Relaxed structures: MnPt2Al4

One point defect at a time was put into MnPt2Al4: Mn-on-Al antisite (11-fold site); Al interstitial. The perfect cell has 28 atoms. Its lattice was held, and the atoms relaxed.

MnPt2Al4 (R-3m), spin-polarized, relaxed in r2SCAN (VASP):
{"group": "R-3m", "cell": {"a": 4.263, "c": 20.523}, "sites": [["Al", "6c", 0, 0, 0.1302], ["Al", "6c", 0, 0, 0.3853], ["Mn", "3a", 0, 0, 0], ["Pt", "6c", 0, 0, 0.2533]]}

A neutral Mn-on-Al antisite (11-fold site) in MnPt2Al4 (R-3m), 28-atom cell, spin-polarized, relaxed in r2SCAN (VASP):
{"group": "R3m", "cell": {"a": 8.525, "c": 20.523}, "sites": [["Al", "3a", 0, 0, 0.1313], ["Al", "3a", 0, 0, 0.3866], ["Al", "3a", 0, 0, 0.6147], ["Al", "9b", 0.0003, 0.5002, 0.3855], ["Al", "9b", 0.0032, 0.5016, 0.6136], ["Al", "9b", 0.1672, 0.3344, 0.203], ["Al", "9b", 0.1679, 0.3359, 0.464], ["Mn", "3a", 0, 0, 0.0015], ["Mn", "3a", 0, 0, 0.8692], ["Mn", "9b", 0.0025, 0.5012, 0.9999], ["Pt", "3a", 0, 0, 0.2543], ["Pt", "3a", 0, 0, 0.7427], ["Pt", "9b", 0.0005, 0.5002, 0.7466], ["Pt", "9b", 0.0047, 0.5023, 0.254]]}

A neutral Mn-on-Al antisite (11-fold site) in MnPt2Al4 (R-3m), 28-atom cell, spin-polarized, relaxed in PBEsol (VASP):
{"group": "R3m", "cell": {"a": 8.418, "c": 20.285}, "sites": [["Al", "3a", 0, 0, 0.1281], ["Al", "3a", 0, 0, 0.3838], ["Al", "3a", 0, 0, 0.6171], ["Al", "9b", 0.0059, 0.503, 0.6166], ["Al", "9b", 0.1667, 0.3335, 0.2045], ["Al", "9b", 0.168, 0.336, 0.7151], ["Al", "9b", 0.1696, 0.3391, 0.463], ["Mn", "3a", 0, 0, 0.0002], ["Mn", "3a", 0, 0, 0.8731], ["Mn", "9b", 0.0026, 0.5013, 0.0004], ["Pt", "3a", 0, 0, 0.2539], ["Pt", "3a", 0, 0, 0.7433], ["Pt", "9b", 0.0049, 0.5024, 0.2536], ["Pt", "9b", 0.1672, 0.3343, 0.0803]]}

A neutral Al interstitial in MnPt2Al4 (R-3m), 28-atom cell, spin-polarized, relaxed in r2SCAN (VASP):
{"group": "R-3m", "cell": {"a": 8.525, "c": 20.523}, "sites": [["Al", "3a", 0, 0, 0], ["Al", "6c", 0, 0, 0.1261], ["Al", "6c", 0, 0, 0.3728], ["Al", "18h", 0.002, 0.501, 0.1162], ["Al", "18h", 0.0146, 0.5073, 0.371], ["Mn", "3b", 0, 0, 0.5], ["Mn", "9d", 0, 0.5, 0.5], ["Pt", "6c", 0, 0, 0.2501], ["Pt", "18h", 0.0044, 0.5022, 0.7518]]}

A neutral Al interstitial in MnPt2Al4 (R-3m), 28-atom cell, spin-polarized, relaxed in PBEsol (VASP):
{"group": "R-3m", "cell": {"a": 8.418, "c": 20.285}, "sites": [["Al", "3a", 0, 0, 0], ["Al", "6c", 0, 0, 0.128], ["Al", "6c", 0, 0, 0.375], ["Al", "18h", 0.0082, 0.5041, 0.1222], ["Al", "18h", 0.0169, 0.5085, 0.3737], ["Mn", "3b", 0, 0, 0.5], ["Mn", "9d", 0, 0.5, 0.5], ["Pt", "6c", 0, 0, 0.2486], ["Pt", "18h", 0.0089, 0.5044, 0.7499]]}
